Relaxed structures: Ba3CaTe4

In Ba3CaTe4, one Te atom in 16 (next to 5 Ba and 1 Ca) was replaced by Cl, Sb or I. All runs used one cell of 32 atoms, in which the atoms and the lattice relaxed.

Ba3CaTe4 (Cmmm), relaxed in optB88-vdW (CP2K):
{"group": "Cmmm", "cell": {"a": 9.743, "b": 13.769, "c": 4.867}, "sites": [["Ba", "2a", 0, 0, 0], ["Ba", "4f", 0.25, 0.25, 0.5], ["Ca", "2b", 0, 0.5, 0], ["Te", "4h", 0.2322, 0.5, 0.5], ["Te", "4i", 0, 0.2594, 0]]}

Cl substituting for Te (next to 5 Ba and 1 Ca) in Ba3CaTe4 (Cmmm), 1 in 16, relaxed in r2SCAN (our DFT code):
{"group": "Fmm2", "cell": {"a": 9.672, "b": 19.401, "c": 27.66}, "sites": [["Ba", "4a", 0, 0, 0.0012], ["Ba", "4a", 0, 0, 0.4961], ["Ba", "8c", 0, 0.2485, 0.2503], ["Ba", "16e", 0.2457, 0.1239, 0.6245], ["Ba", "16e", 0.2494, 0.1256, 0.3753], ["Ca", "4a", 0, 0, 0.2501], ["Ca", "4a", 0, 0, 0.7621], ["Ca", "8c", 0, 0.2495, 0.9999], ["Cl", "4a", 0, 0, 0.6163], ["Te", "4a", 0, 0, 0.1299], ["Te", "4a", 0, 0, 0.3693], ["Te", "4a", 0, 0, 0.8748], ["Te", "8c", 0, 0.2481, 0.1212], ["Te", "8c", 0, 0.2498, 0.8794], ["Te", "16e", 0.2445, 0.1147, 0.7492], ["Te", "16e", 0.2481, 0.133, 0.5006]]}

Cl substituting for Te (next to 5 Ba and 1 Ca) in Ba3CaTe4 (Cmmm), 1 in 16, relaxed in PBEsol (our DFT code):
{"group": "Fmm2", "cell": {"a": 9.516, "b": 19.075, "c": 27.195}, "sites": [["Ba", "4a", 0, 0, 0.5037], ["Ba", "4a", 0, 0, 0.9987], ["Ba", "8c", 0, 0.2484, 0.7496], ["Ba", "16e", 0.2447, 0.1236, 0.3755], ["Ba", "16e", 0.2495, 0.1255, 0.6247], ["Ca", "4a", 0, 0, 0.2388], ["Ca", "4a", 0, 0, 0.7499], ["Ca", "8c", 0, 0.2494, 0.0001], ["Cl", "4a", 0, 0, 0.3833], ["Te", "4a", 0, 0, 0.1252], ["Te", "4a", 0, 0, 0.6307], ["Te", "4a", 0, 0, 0.87], ["Te", "8c", 0, 0.2474, 0.8788], ["Te", "8c", 0, 0.2499, 0.1206], ["Te", "16e", 0.2448, 0.1149, 0.2507], ["Te", "16e", 0.2482, 0.133, 0.4994]]}

Sb substituting for Te (next to 5 Ba and 1 Ca) in Ba3CaTe4 (Cmmm), 1 in 16, spin-polarized, relaxed in r2SCAN (our DFT code):
{"group": "Fmm2", "cell": {"a": 9.721, "b": 19.637, "c": 27.645}, "sites": [["Ba", "4a", 0, 0, 0], ["Ba", "4a", 0, 0, 0.5005], ["Ba", "8c", 0, 0.2496, 0.2497], ["Ba", "16e", 0.2497, 0.1264, 0.3751], ["Ba", "16e", 0.2499, 0.125, 0.6251], ["Ca", "4a", 0, 0, 0.2492], ["Ca", "4a", 0, 0, 0.7498], ["Ca", "8c", 0, 0.25, 0.0005], ["Sb", "4a", 0, 0, 0.369], ["Te", "4a", 0, 0, 0.1289], ["Te", "4a", 0, 0, 0.6295], ["Te", "4a", 0, 0, 0.8708], ["Te", "8c", 0, 0.2493, 0.8794], ["Te", "8c", 0, 0.2499, 0.1208], ["Te", "16e", 0.2488, 0.1171, 0.75], ["Te", "16e", 0.2496, 0.1334, 0.0001]]}

Sb substituting for Te (next to 5 Ba and 1 Ca) in Ba3CaTe4 (Cmmm), 1 in 16, spin-polarized, relaxed in PBEsol (our DFT code):
{"group": "Fmm2", "cell": {"a": 9.606, "b": 19.193, "c": 27.197}, "sites": [["Ba", "4a", 0, 0, 0.5001], ["Ba", "4a", 0, 0, 0.9999], ["Ba", "8c", 0, 0.2493, 0.7504], ["Ba", "16e", 0.2488, 0.1252, 0.1249], ["Ba", "16e", 0.2499, 0.1249, 0.375], ["Ca", "4a", 0, 0, 0.2504], ["Ca", "4a", 0, 0, 0.75], ["Ca", "8c", 0, 0.2497, 0.4993], ["Sb", "4a", 0, 0, 0.6303], ["Te", "4a", 0, 0, 0.1295], ["Te", "4a", 0, 0, 0.3706], ["Te", "4a", 0, 0, 0.8708], ["Te", "8c", 0, 0.2498, 0.6205], ["Te", "8c", 0, 0.25, 0.8792], ["Te", "16e", 0.2486, 0.1172, 0.25], ["Te", "16e", 0.2493, 0.1336, 0.9999]]}

I substituting for Te (next to 5 Ba and 1 Ca) in Ba3CaTe4 (Cmmm), 1 in 16, relaxed in r2SCAN (our DFT code):
{"group": "Fmm2", "cell": {"a": 9.742, "b": 19.516, "c": 27.632}, "sites": [["Ba", "4a", 0, 0, 0.5056], ["Ba", "4a", 0, 0, 0.9997], ["Ba", "8c", 0, 0.2499, 0.7493], ["Ba", "16e", 0.2426, 0.1279, 0.8753], ["Ba", "16e", 0.2499, 0.1255, 0.6251], ["Ca", "4a", 0, 0, 0.2415], ["Ca", "4a", 0, 0, 0.7501], ["Ca", "8c", 0, 0.2496, 0.5009], ["I", "4a", 0, 0, 0.3716], ["Te", "4a", 0, 0, 0.1271], ["Te", "4a", 0, 0, 0.6311], ["Te", "4a", 0, 0, 0.8706], ["Te", "8c", 0, 0.2473, 0.3793], ["Te", "8c", 0, 0.25, 0.1205], ["Te", "16e", 0.2471, 0.1156, 0.2507], ["Te", "16e", 0.2486, 0.1327, 0.4996]]}

I substituting for Te (next to 5 Ba and 1 Ca) in Ba3CaTe4 (Cmmm), 1 in 16, relaxed in PBEsol (our DFT code):
{"group": "Fmm2", "cell": {"a": 9.584, "b": 19.187, "c": 27.169}, "sites": [["Ba", "4a", 0, 0, 0.5052], ["Ba", "4a", 0, 0, 0.9997], ["Ba", "8c", 0, 0.2498, 0.7493], ["Ba", "16e", 0.2432, 0.1276, 0.8753], ["Ba", "16e", 0.25, 0.1254, 0.6251], ["Ca", "4a", 0, 0, 0.2423], ["Ca", "4a", 0, 0, 0.7501], ["Ca", "8c", 0, 0.2497, 0.5008], ["I", "4a", 0, 0, 0.371], ["Te", "4a", 0, 0, 0.1271], ["Te", "4a", 0, 0, 0.631], ["Te", "4a", 0, 0, 0.8706], ["Te", "8c", 0, 0.2475, 0.3793], ["Te", "8c", 0, 0.25, 0.6205], ["Te", "16e", 0.2472, 0.1157, 0.2507], ["Te", "16e", 0.2486, 0.1327, 0.4997]]}

I substituting for Te (next to 5 Ba and 1 Ca) in Ba3CaTe4 (Cmmm), 1 in 16, relaxed in optB88-vdW (CP2K):
{"group": "Fmm2", "cell": {"a": 9.71, "b": 19.473, "c": 27.557}, "sites": [["Ba", "4a", 0, 0, 0.0004], ["Ba", "4a", 0, 0, 0.4944], ["Ba", "8c", 0, 0.2499, 0.2508], ["Ba", "16e", 0.2426, 0.1279, 0.1247], ["Ba", "16e", 0.2499, 0.1255, 0.3749], ["Ca", "4a", 0, 0, 0.2499], ["Ca", "4a", 0, 0, 0.7583], ["Ca", "8c", 0, 0.2496, 0.4991], ["I", "4a", 0, 0, 0.6287], ["Te", "4a", 0, 0, 0.1298], ["Te", "4a", 0, 0, 0.3687], ["Te", "4a", 0, 0, 0.8726], ["Te", "8c", 0, 0.2475, 0.6203], ["Te", "8c", 0, 0.25, 0.8799], ["Te", "16e", 0.2472, 0.1149, 0.7494], ["Te", "16e", 0.2487, 0.1336, 0.5003]]}
